Tetragonal CdHg2Zn2S5 from first principles

CdHg2Zn2S5 was built from CdHg2Zn2Se5 (I-4m2; itself made from CdZn4Se5 by substitution) by replacing Se by S.

We optimised the atoms and lattice with plane-wave HSE06 in our DFT code, keeping the symmetry. For comparison we relaxed it with r2SCAN (our DFT code) and the machine-learned potential MACE-MPA-0.

Computing times, on virtual CPUs of a shared AMD EPYC server
Method | k-points | One run
HSE06 (our DFT code) | 4×4×4 | 1.9 min on 2 CPUs
r2SCAN (our DFT code) | 6×6×6 | 72 s on 1 CPU
LAK (VASP) | 6×6×6 | not given
MN12-L (VASP) | 6×6×6 | not given
DSH (our DFT code) | 4×4×4 | 1.9 min on 2 CPUs
MACE-MPA-0 | n/a | under 1 s on 1 CPU
One run is the wall time to compute the 10-atom cell from scratch, at fixed geometry with those k-points, plus any analysis of its bands, orbitals and charges, which differs between methods. One run of DSH (our DFT code) leaves out the run for its permittivity. Semilocal runs correct the energies, forces and stresses of HSE06 (our DFT code) for a coarse k-mesh, and a single run's time leaves them out.

Spin-orbit coupling is left out of the properties listed below, though the crystal holds Hg. The formation energy's elemental references include the S8 molecule. The HSE06 k-mesh is coarse, which can put its gap about 0.05 eV off.

Property | HSE06 | r2SCAN | MACE-MPA-0
Band gap (eV) | 1.57 | 0.96 | n/a
Formation energy (eV/atom) | −0.629 | −0.635 | −0.491
Volume per atom (Å³) | 23.32 | 23.13 | 23.98
Bulk modulus (GPa) | n/a | n/a | 57
Harmonic-mean electron mass (m_e) | n/a | 0.117 | n/a
Harmonic-mean hole mass (m_e) | n/a | 0.28 | n/a

In HSE06 the gap is direct. LDA in the program Quantum ESPRESSO disagrees on the band gap, giving 0.32 eV. PBEsol in our DFT code disagrees on the band gap, giving 0.53 eV.

At 0 K, HSE06 finds no imaginary vibration at the zone centre.

The crystal is tetragonal (I-4m2). Its primitive cell in fractional coordinates:
a, b, c = 4.02, 4.02, 14.704 Å; α, β, γ = 97.86°, 82.14°, 90°
Zn 0.2942 0.7058 0.4115
Zn 0.7058 0.2942 0.5885
S 0.25 0.25 0.5
S 0.6619 0.8381 0.6762
S 0.0533 0.4467 0.8934
S 0.4467 0.0533 0.1066
S 0.8381 0.6619 0.3238
Cd 0.5 0.5 0
Hg 0.8924 0.1076 0.2152
Hg 0.1076 0.8924 0.7848

Zn has 4 S at 2.37 to 2.38 Å; Cd has 4 S at 2.53 Å; Hg has 4 S at 2.55 Å.